Computed properties of CdGeO3 (Imma)

This crystal was built from CaGeO3 (Pnma) by replacing Ca by Sr, then replacing Sr by Cd.

Method
Structure relaxed by PBEsol in our DFT code. Relaxed separately: the hybrid HSE06 (our DFT code) and the hybrid PBE0+SOC (our DFT code).

Computing times, on virtual CPUs of a shared AMD EPYC server
Method | k-points | One run
PBEsol (our DFT code) | 6×6×6 | 23 s on 1 CPU
r2SCAN (VASP) | 6×6×6 | not given
TASK (VASP) | 6×6×6 | not given
HSE06 (our DFT code) | 3×3×3 | 37 s on 1 CPU
PBE0+SOC (our DFT code) | 3×3×3 | 1.7 min on 2 CPUs
One run is the wall time to compute the 10-atom cell from scratch, at fixed geometry with those k-points, plus any analysis of its bands, orbitals and charges, which differs between methods. Semilocal runs correct the energies, forces and stresses of HSE06 (our DFT code) and PBE0+SOC (our DFT code) for a coarse k-mesh, and a single run's time leaves them out.

PBE0 is a global hybrid on PBE. PBE0 typically makes a semiconductor's gap 0.5 eV too wide. The HSE06 k-mesh is coarse, which can put its gap about 0.1 eV off.

Structure
The crystal is orthorhombic (Imma). Its primitive cell in POSCAR format:
CdGeO3
1.0
-2.662 3.7165 2.6168
2.662 -3.7165 2.6168
2.662 3.7165 -2.6168
O Cd Ge
6 2 2
Direct
0.8538 0.1038 0.75
0.1462 0.8962 0.25
0.3067 0 0.8067
0.6933 0 0.1933
0.6933 0.5 0.6933
0.3067 0.5 0.3067
0.7352 0.4852 0.25
0.2648 0.5148 0.75
0 0 0
0.5 0 0.5

Cd has 5 O at 2.15 to 2.31 Å; Ge has 6 O at 1.91 to 1.94 Å.

Properties
Method | Band gap (eV) | Formation energy (eV/atom) | Volume per atom (Å³) | Harmonic-mean electron mass (m_e)
PBEsol | 1.06 | −1.435 | 10.36 | 0.180
HSE06 | 2.89 | −1.390 | 10.26 | 0.228
PBE0+SOC | 3.62 | n/a | 10.25 | n/a

In PBEsol the gap is direct; the valence edge is mainly O p; the conduction edge is mainly O s, Ge s and Cd s.

Experiment
A sample of this composition has been made, with a cell that fits R-3 (Susaki et al., 1985).

Stability
At 0 K, PBEsol finds it unstable, with imaginary vibration at the zone centre (down to 47i cm⁻¹), though PBEsol in the program VASP finds no imaginary vibration at the zone centre.